Relaxed structures from a DFT study of interstitial Na in RuSi (P213)

They can include metastable forms and reference structures, such as a clean host or a free molecule. Learned potentials proposed many of the starting structures, and made any amorphous part.

A periodic cell (NaRu36Si36, charge +1), relaxed in DD-RSH-CAM:
73
Lattice="0 -4.7051 -9.4102 -9.4102 0 4.7051 -4.7051 9.4102 0" pbc="T T T"
Ru -5.35 2.95 -7.591
Si -2.753 -2.727 -7.474
Si -5.127 -4.222 -6.641
Si -5.121 0.443 -6.617
Si -5.123 5.15 -6.635
Ru -7.609 -0.47 -6.537
Ru -2.901 -0.547 -6.47
Ru -7.643 4.178 -6.482
Ru -1.75 -2.89 -5.304
Ru -6.496 -2.716 -5.345
Ru -6.486 1.827 -5.26
Ru -11.165 1.796 -5.223
Si -4.282 -1.922 -5.103
Si -8.983 -1.837 -5.125
Si -8.956 2.785 -5.052
Si -4.281 2.763 -5.125
Si -11.323 -0.414 -4.307
Si -6.607 -0.387 -4.311
Si -1.962 -0.393 -4.288
Si -6.571 4.298 -4.345
Na -10.921 4.564 -4.248
Ru -4.131 5.268 -4.17
Ru -8.918 -4.003 -4.124
Ru -8.787 0.558 -4.138
Ru -4.13 0.587 -4.121
Ru -8.657 5.332 -4.105
Si -12.799 3.308 -4.015
Ru -5.275 7.636 -3.009
Ru -5.229 -1.769 -2.899
Ru -9.973 -1.723 -2.897
Ru -5.256 2.877 -2.933
Si -7.438 -2.718 -2.815
Si -2.758 1.992 -2.751
Ru -9.818 2.816 -2.781
Si -7.457 1.947 -2.741
Si -7.459 6.72 -2.742
Si -11.924 1.707 -2.612
Si -5.246 5.001 -2.038
Si -9.719 0.432 -1.886
Si -5.098 0.417 -1.922
Si -9.738 5.11 -1.918
Ru -7.564 -0.553 -1.769
Ru -2.883 -0.517 -1.772
Ru -12.315 4.087 -1.802
Ru -2.945 4.216 -1.784
Ru -7.551 4.161 -1.743
Si -4.247 6.95 -1.049
Ru -6.457 1.806 -0.557
Ru -1.795 1.858 -0.559
Ru -11.188 6.474 -0.596
Ru -6.476 6.512 -0.587
Si -8.972 -1.929 -0.456
Ru -11.162 1.776 -0.462
Si -8.955 2.784 -0.376
Si -4.27 2.79 -0.404
Si -8.997 7.504 -0.418
Si -6.628 -0.365 0.43
Si -11.332 4.289 0.401
Si -6.634 4.344 0.44
Si -6.634 9.042 0.408
Ru -8.838 5.309 0.546
Ru -8.811 0.598 0.593
Ru -4.123 0.593 0.576
Ru -4.103 5.324 0.624
Ru -9.967 2.966 1.81
Ru -5.242 2.984 1.759
Si -12.055 6.626 1.819
Ru -9.968 7.655 1.785
Si -7.455 2.013 1.919
Si -7.513 6.684 1.948
Si -9.821 0.428 2.787
Si -9.797 5.159 2.759
Ru -12.375 8.821 2.929
